PdZn5 (Amm2)

The starting structure is a calculated one from the Open Quantum Materials Database.

Method
The geometry is from r2SCAN (our DFT code, 500 eV cutoff) under symmetry constraints. Values from PBEsol (our DFT code) and the machine-learned potential MACE-MPA-0 follow a separate relaxation.

Computing times, on virtual CPUs of a shared AMD EPYC server
Method | k-points | One run
r2SCAN (our DFT code) | 13×9×13 | 2.2 min on 1 CPU
r2SCAN (VASP) | 13×9×13 | not given
PBEsol (our DFT code) | 13×9×13 | 95 s on 1 CPU
HSE06 (our DFT code) | 12×9×12 | 69 s on 12 CPUs
MACE-MPA-0 | n/a | under 1 s on 1 CPU
One run is the wall time to compute the 6-atom cell from scratch, at fixed geometry with those k-points, plus any analysis of its bands, orbitals and charges, which differs between methods.

The density of states is a broadened average over interpolated bands, and can be 20% or more from the value at the Fermi level itself.

Structure
The crystal is orthorhombic (Amm2). Its primitive cell in extended XYZ format, in Å:
6
Lattice="0 -2.7852 0 4.2724 0 0 0 1.3926 7.0977" pbc="T T T"
Zn 0 -1.393 2.183
Zn 0 0 4.64
Zn 2.136 -1.393 5.393
Zn 2.136 -1.393 0.629
Zn 2.136 0 3.026
Pd 0 -1.393 6.95

Stability
At 0 K, PBEsol finds no imaginary vibration at the zone centre.

Properties
Property | r2SCAN | PBEsol | MACE-MPA-0
Formation energy (eV/atom) | −0.217 | −0.215 | −0.211
Volume per atom (Å³) | 14.08 | 13.88 | 14.67
Bulk modulus (GPa) | n/a | 113 | 82
Density of states at E_F (states/eV per atom) | 0.25 | 0.26 | n/a
Highest phonon at Γ (cm⁻¹) | n/a | 229 | 178

It has no band gap in r2SCAN. It has none in HSE06 either.